Hexagonal Ta6NbMn6C8 from first principles

The starting structure is that of Ta7Ru6B8 (P6/m), with Ru replaced by Mn, the Ta on one of its sites replaced by Nb, and B replaced by C.

VASP relaxed the atoms and the lattice in PBE, with PBE PAW potentials (C, Mn_pv, Nb_pv, Ta_pv), a 520 eV cutoff, Gaussian smearing of 0.1 eV and 3×3×9 k-points along the computed cell's own vectors. The spins are collinear and spin–orbit coupling is left out, so no moment has an orbital part. An atom's moment is the part within a sphere round it, so the atoms' moments needn't add up to the cell's. In a test, such moments on V to Ni lay typically 0.2 to 0.4 μB from measured ordered moments. In a test, a search of spin orders like the one below ended with antiparallel spins for three in four known antiferromagnets, and with parallel ones for seven in eight ferromagnets.

Computing times, on virtual CPUs of a shared server
Method | k-points | Work | Runs | Total CPU time
PBE (VASP) | 3×3×9 | 1 cell of 21 atoms, relaxed | 5 | 2.4 h
A total includes any relaxation, mostly from another method's geometry, and further runs for band edges, spin states, other properties or references, whose cells and meshes can differ.

A machine-learned potential finds that the relaxed structure, once disturbed, distorts and gains about 170 meV per atom or more. The PBE formation energy is against the pure elements, each relaxed by the same method, and has no fitted corrections. In a test on known compounds, such values lay typically 0.05 eV per atom from measured enthalpies, and over 0.18 in one case of ten. It doesn't show whether the crystal is stable against other compounds.

The crystal is hexagonal, P6/m (No. 175), with a = 9.579 Å, c = 2.989 Å. These and the sites are of the conventional cell, and the computed one has 21 atoms.

Element | Site | Position | Spin moment in PBE (μB)
C | 2c | 1/3, 2/3, 0 | −0.07
C | 6k | 0.0869, 0.3045, 1/2 | 0.03
Mn | 6k | 0.1659, 0.5387, 1/2 | 1.10
Nb | 1a | 0, 0, 0 | −0.07
Ta | 6j | 0.3613, 0.0893, 0 | −0.07

Net spin moment of the 21-atom cell: PBE gives 6.14 μB
Formation energy: PBE gives 0.014 eV/atom
Volume: PBE gives 11.31 Å³ per atom

In PBE the state given has parallel spins, and no gap or one of under 0.1 eV. Its spins started with sizes of 4 μB on Mn. The crystal was first relaxed from a start with parallel spins, and two other patterns of signs were then tried at that geometry. The first state is the one given. The nearest other had antiparallel spins that cancel, and lay 18 meV per atom of Mn above it. An order that wasn't tried may lie lower. The relaxation kept the symmetry of the atoms and their starting spins. Any distortions of under 0.02 Å were then averaged out.